Relaxed structures: MgVGaO4

In MgVGaO4, one V atom in 4 was replaced by Mn or Ni. All runs used one cell of 28 atoms, in which the atoms and the lattice relaxed.

Mn substituting for V in MgVGaO4 (Imma), 1 in 4, spin-polarized, relaxed in r2SCAN:
{"group": "P2/m", "cell": {"a": 5.922, "b": 5.87, "c": 8.282, "beta": 90.03}, "sites": [["Ga", "2m", 0.2504, 0, 0.3652], ["Ga", "2n", 0.247, 0.5, 0.1312], ["Mg", "4o", 0.253, 0.2516, 0.752], ["Mn", "1d", 0.5, 0, 0], ["O", "2m", 0.0091, 0, 0.7606], ["O", "2m", 0.4923, 0, 0.765], ["O", "2n", 0.0088, 0.5, 0.7364], ["O", "2n", 0.4925, 0.5, 0.7451], ["O", "4o", 0.2409, 0.24, 0.9992], ["O", "4o", 0.2535, 0.2605, 0.5007], ["V", "1a", 0, 0, 0], ["V", "1f", 0, 0.5, 0.5], ["V", "1h", 0.5, 0.5, 0.5]]}

Mn substituting for V in MgVGaO4 (Imma), 1 in 4, spin-polarized, relaxed in PBEsol:
{"group": "P2/m", "cell": {"a": 5.859, "b": 5.875, "c": 8.337, "beta": 90.22}, "sites": [["Ga", "2m", 0.2521, 0, 0.3658], ["Ga", "2n", 0.2443, 0.5, 0.1323], ["Mg", "4o", 0.2516, 0.2506, 0.7512], ["Mn", "1d", 0.5, 0, 0], ["O", "2m", 0.0073, 0, 0.7629], ["O", "2m", 0.4903, 0, 0.7625], ["O", "2n", 0.0108, 0.5, 0.736], ["O", "2n", 0.4946, 0.5, 0.7396], ["O", "4o", 0.2396, 0.2393, 0.999], ["O", "4o", 0.2507, 0.2616, 0.5007], ["V", "1a", 0, 0, 0], ["V", "1f", 0, 0.5, 0.5], ["V", "1h", 0.5, 0.5, 0.5]]}

Ni substituting for V in MgVGaO4 (Imma), 1 in 4, spin-polarized, relaxed in r2SCAN:
{"group": "P2/m", "cell": {"a": 5.865, "b": 5.869, "c": 8.293, "beta": 90.63}, "sites": [["Ga", "2m", 0.2533, 0, 0.3664], ["Ga", "2n", 0.2428, 0.5, 0.1315], ["Mg", "4o", 0.2561, 0.248, 0.7535], ["Ni", "1d", 0.5, 0, 0], ["O", "2m", 0.0077, 0, 0.7632], ["O", "2m", 0.4901, 0, 0.7552], ["O", "2n", 0.0116, 0.5, 0.735], ["O", "2n", 0.4968, 0.5, 0.7365], ["O", "4o", 0.2391, 0.2408, 0.0001], ["O", "4o", 0.2488, 0.262, 0.5014], ["V", "1a", 0, 0, 0], ["V", "1f", 0, 0.5, 0.5], ["V", "1h", 0.5, 0.5, 0.5]]}

Ni substituting for V in MgVGaO4 (Imma), 1 in 4, spin-polarized, relaxed in PBEsol:
{"group": "P2/m", "cell": {"a": 5.803, "b": 5.868, "c": 8.343, "beta": 90.62}, "sites": [["Ga", "2m", 0.2528, 0, 0.3652], ["Ga", "2n", 0.2428, 0.5, 0.1322], ["Mg", "4o", 0.256, 0.2488, 0.7539], ["Ni", "1d", 0.5, 0, 0], ["O", "2m", 0.0083, 0, 0.7649], ["O", "2m", 0.4902, 0, 0.7583], ["O", "2n", 0.0123, 0.5, 0.7345], ["O", "2n", 0.4961, 0.5, 0.7368], ["O", "4o", 0.238, 0.2394, 0.0004], ["O", "4o", 0.249, 0.2624, 0.5011], ["V", "1a", 0, 0, 0], ["V", "1f", 0, 0.5, 0.5], ["V", "1h", 0.5, 0.5, 0.5]]}
